Relaxed structures: BaCaMg2

In BaCaMg2, a fraction x of the Ba atoms was replaced by Sr. Every composition used one cell of 12 atoms with 3 of these sites, and the atoms and the lattice relaxed.

BaCaMg2 (C2/m), relaxed in PBEsol (our DFT code):
{"group": "C2/m", "cell": {"a": 8.31, "b": 8.318, "c": 3.987, "beta": 90.02}, "sites": [["Ba", "2c", 0, 0, 0.5], ["Ca", "2d", 0, 0.5, 0.5], ["Mg", "4e", 0.25, 0.25, 0]]}

BaCaMg2 (C2/m), relaxed in TM (VASP):
{"group": "C2/m", "cell": {"a": 8.344, "b": 8.351, "c": 3.989, "beta": 90.04}, "sites": [["Ba", "2c", 0, 0, 0.5], ["Ca", "2d", 0, 0.5, 0.5], ["Mg", "4e", 0.25, 0.25, 0]]}

Ba2SrCa3Mg6 (C2/m), relaxed in r2SCAN (our DFT code):
{"group": "C2/m", "cell": {"a": 11.654, "b": 8.392, "c": 9.3, "beta": 110.22}, "sites": [["Ba", "4i", 0.1588, 0.5, 0.6585], ["Ca", "2b", 0, 0.5, 0], ["Ca", "4i", 0.165, 0, 0.6669], ["Mg", "4e", 0.25, 0.25, 0], ["Mg", "8j", 0.0857, 0.2433, 0.3259], ["Sr", "2a", 0, 0, 0]]}

Ba2SrCa3Mg6 (C2/m), relaxed in HSE06 (our DFT code):
{"group": "C2/m", "cell": {"a": 11.713, "b": 8.414, "c": 9.329, "beta": 109.99}, "sites": [["Ba", "4i", 0.1618, 0.5, 0.66], ["Ca", "2b", 0, 0.5, 0], ["Ca", "4i", 0.1649, 0, 0.6668], ["Mg", "4e", 0.25, 0.25, 0], ["Mg", "8j", 0.0846, 0.2462, 0.3268], ["Sr", "2a", 0, 0, 0]]}

Ba2SrCa3Mg6 (C2/m), relaxed in HISS+SOC (our DFT code):
{"group": "C2/m", "cell": {"a": 11.746, "b": 8.449, "c": 9.36, "beta": 110.1}, "sites": [["Ba", "4i", 0.1615, 0.5, 0.6598], ["Ca", "2b", 0, 0.5, 0], ["Ca", "4i", 0.1645, 0, 0.6667], ["Mg", "4e", 0.25, 0.25, 0], ["Mg", "8j", 0.0852, 0.2464, 0.3267], ["Sr", "2a", 0, 0, 0]]}

BaSr2Ca3Mg6 (C2/m), relaxed in r2SCAN (our DFT code):
{"group": "C2/m", "cell": {"a": 11.622, "b": 8.288, "c": 9.225, "beta": 109.53}, "sites": [["Ba", "2d", 0, 0.5, 0.5], ["Ca", "2c", 0, 0, 0.5], ["Ca", "4i", 0.1673, 0.5, 0.1663], ["Mg", "4f", 0.25, 0.25, 0.5], ["Mg", "8j", 0.085, 0.2464, 0.8397], ["Sr", "4i", 0.1676, 0, 0.1711]]}

BaSr2Ca3Mg6 (C2/m), relaxed in TM (VASP):
{"group": "C2/m", "cell": {"a": 11.469, "b": 8.174, "c": 9.106, "beta": 109.49}, "sites": [["Ba", "2d", 0, 0.5, 0.5], ["Ca", "2c", 0, 0, 0.5], ["Ca", "4i", 0.1666, 0.5, 0.1663], ["Mg", "4f", 0.25, 0.25, 0.5], ["Mg", "8j", 0.0853, 0.247, 0.8389], ["Sr", "4i", 0.1669, 0, 0.1704]]}

BaSr2Ca3Mg6 (C2/m), relaxed in HSE06 (our DFT code):
{"group": "C2/m", "cell": {"a": 11.668, "b": 8.321, "c": 9.251, "beta": 109.41}, "sites": [["Ba", "2d", 0, 0.5, 0.5], ["Ca", "2c", 0, 0, 0.5], ["Ca", "4i", 0.1679, 0.5, 0.1662], ["Mg", "4f", 0.25, 0.25, 0.5], ["Mg", "8j", 0.0847, 0.2485, 0.8389], ["Sr", "4i", 0.1665, 0, 0.1702]]}

BaSr2Ca3Mg6 (C2/m), relaxed in HISS+SOC (our DFT code):
{"group": "C2/m", "cell": {"a": 11.7, "b": 8.359, "c": 9.278, "beta": 109.46}, "sites": [["Ba", "2d", 0, 0.5, 0.5], ["Ca", "2c", 0, 0, 0.5], ["Ca", "4i", 0.1684, 0.5, 0.1664], ["Mg", "4f", 0.25, 0.25, 0.5], ["Mg", "8j", 0.0842, 0.2488, 0.8391], ["Sr", "4i", 0.1667, 0, 0.1702]]}

SrCaMg2 (C2/m), relaxed in PBEsol (our DFT code):
{"group": "C2/m", "cell": {"a": 8.091, "b": 8.117, "c": 3.988, "beta": 90.09}, "sites": [["Ca", "2d", 0, 0.5, 0.5], ["Mg", "4e", 0.25, 0.25, 0], ["Sr", "2c", 0, 0, 0.5]]}

SrCaMg2 (C2/m), relaxed in r2SCAN (our DFT code):
{"group": "C2/m", "cell": {"a": 8.19, "b": 8.248, "c": 4.045, "beta": 90.1}, "sites": [["Ca", "2d", 0, 0.5, 0.5], ["Mg", "4e", 0.25, 0.25, 0], ["Sr", "2c", 0, 0, 0.5]]}

SrCaMg2 (C2/m), relaxed in TM (VASP):
{"group": "C2/m", "cell": {"a": 8.093, "b": 8.131, "c": 3.993, "beta": 90.1}, "sites": [["Ca", "2d", 0, 0.5, 0.5], ["Mg", "4e", 0.25, 0.25, 0], ["Sr", "2c", 0, 0, 0.5]]}

SrCaMg2 (C2/m), relaxed in HSE06 (our DFT code):
{"group": "C2/m", "cell": {"a": 8.209, "b": 8.285, "c": 4.065, "beta": 90.09}, "sites": [["Ca", "2d", 0, 0.5, 0.5], ["Mg", "4e", 0.25, 0.25, 0], ["Sr", "2c", 0, 0, 0.5]]}

SrCaMg2 (C2/m), relaxed in HISS+SOC (our DFT code):
{"group": "C2/m", "cell": {"a": 8.226, "b": 8.314, "c": 4.083, "beta": 90.1}, "sites": [["Ca", "2d", 0, 0.5, 0.5], ["Mg", "4e", 0.25, 0.25, 0], ["Sr", "2c", 0, 0, 0.5]]}
